Relaxed structures: KYIn2Cl6

Shear strain was applied to KYIn2Cl6 between [1-100] and [0001]. The strain is the decrease of the right angle between them, in hundredths of a radian. Indices refer to the conventional cell of the ordered crystal (R3). Only the atoms relaxed in the strained cells.

KYIn2Cl6 (R3), +1.5% shear strain between [1-100] and [0001], relaxed in HSE06 (VASP):
10
Lattice="-2.2946 -6.5351 -3.8909 4.4446 -6.4839 0 -2.2946 -6.5351 3.8909" pbc="T T T"
Cl 0.155 -11.601 -2.042
Cl -1.735 -8.534 -1.497
Cl 2.059 -8.527 -0.675
In -0.093 -13.954 -0.002
K -4.58 -13.06 -0.002
Y -0.074 -9.906 0.001
In -0.034 -4.154 -0.01
Cl -1.982 -11.589 0.806
Cl 1.57 -11.616 1.212
Cl -0.53 -8.563 2.209

KYIn2Cl6 (R3), +1.5% shear strain between [1-100] and [0001], relaxed in PBEsol (VASP):
10
Lattice="-2.2564 -6.3252 -3.826 4.3705 -6.2756 0 -2.2564 -6.3252 3.826" pbc="T T T"
Cl 0.055 -11.276 -2.028
Cl -1.763 -8.237 -1.457
Cl 2.034 -8.219 -0.726
K -0.135 -18.871 -0.004
In -0.098 -13.559 0.002
Y -0.071 -9.583 0
In -0.032 -3.966 -0.004
Cl -1.921 -11.26 0.886
Cl 1.615 -11.286 1.117
Cl -0.47 -8.261 2.213

KYIn2Cl6 (R3), +3% shear strain between [1-100] and [0001], relaxed in HSE06 (VASP):
10
Lattice="-2.3428 -6.5522 -3.8909 4.3964 -6.4497 0 -2.3428 -6.5522 3.8909" pbc="T T T"
Cl 0.069 -11.6 -2.042
Cl -1.803 -8.523 -1.49
Cl 1.983 -8.513 -0.66
In -0.182 -13.954 -0.005
K -4.666 -13.092 -0.003
Y -0.148 -9.907 0.002
In -0.066 -4.156 -0.024
Cl -2.077 -11.576 0.798
Cl 1.49 -11.631 1.199
Cl -0.593 -8.587 2.225

KYIn2Cl6 (R3), +3% shear strain between [1-100] and [0001], relaxed in PBEsol (VASP):
10
Lattice="-2.3038 -6.3417 -3.826 4.3231 -6.2425 0 -2.3038 -6.3417 3.826" pbc="T T T"
Cl -0.028 -11.278 -2.026
Cl -1.829 -8.235 -1.458
Cl 1.955 -8.198 -0.71
K -0.269 -18.869 -0.009
In -0.196 -13.559 0.005
Y -0.142 -9.583 0.001
In -0.063 -3.967 -0.008
Cl -2.014 -11.246 0.875
Cl 1.54 -11.299 1.1
Cl -0.525 -8.287 2.23

KYIn2Cl6 (R3), +3% shear strain between [1-100] and [0001], relaxed in r2SCAN (VASP):
10
Lattice="-2.3502 -6.197 -3.9031 4.4102 -6.1001 0 -2.3502 -6.197 3.9031" pbc="T T T"
Cl 0.006 -11.034 -2.037
Cl -1.792 -7.95 -1.497
Cl 2.003 -7.959 -0.651
K -0.284 -18.395 -0.008
In -0.178 -13.353 -0.007
Y -0.148 -9.329 0.003
In -0.07 -4.004 -0.033
Cl -2.06 -10.999 0.839
Cl 1.513 -11.067 1.147
Cl -0.592 -8.043 2.245

KYIn2Cl6 (R3), +4.5% shear strain between [1-100] and [0001], relaxed in HSE06 (VASP) (doubtful: two programs disagree under PBEsol):
10
Lattice="-2.391 -6.5693 -3.8909 4.3482 -6.4155 0 -2.391 -6.5693 3.8909" pbc="T T T"
Cl -0.018 -11.601 -2.039
Cl -1.872 -8.515 -1.482
Cl 1.906 -8.501 -0.647
In -0.271 -13.956 -0.012
K -4.75 -13.119 -0.003
Y -0.222 -9.908 0.005
In -0.104 -4.156 -0.04
Cl -2.171 -11.562 0.792
Cl 1.411 -11.644 1.183
Cl -0.653 -8.611 2.243

KYIn2Cl6 (R3), +4.5% shear strain between [1-100] and [0001], relaxed in PBEsol (VASP) (doubtful: two programs disagree under PBEsol):
10
Lattice="-2.3512 -6.3583 -3.826 4.2757 -6.2095 0 -2.3512 -6.3583 3.826" pbc="T T T"
Cl -0.112 -11.283 -2.022
Cl -1.895 -8.231 -1.458
Cl 1.879 -8.181 -0.697
In -0.29 -13.559 0.004
K -4.678 -12.653 -0.012
Y -0.214 -9.584 0.002
In -0.097 -3.966 -0.015
Cl -2.109 -11.23 0.867
Cl 1.464 -11.31 1.084
Cl -0.581 -8.312 2.247

KYIn2Cl6 (R3), +4.5% shear strain between [1-100] and [0001], relaxed in r2SCAN (VASP) (doubtful: two programs disagree under PBEsol):
10
Lattice="-2.3985 -6.2132 -3.9031 4.3618 -6.0678 0 -2.3985 -6.2132 3.9031" pbc="T T T"
Cl -0.083 -11.031 -2.035
Cl -1.851 -7.929 -1.484
Cl 1.933 -7.95 -0.631
In -0.106 -4.013 -0.059
K -0.425 -18.392 -0.012
In -0.264 -13.354 -0.015
Y -0.22 -9.328 0.006
Cl -2.165 -10.976 0.825
Cl 1.428 -11.084 1.134
Cl -0.651 -8.076 2.269
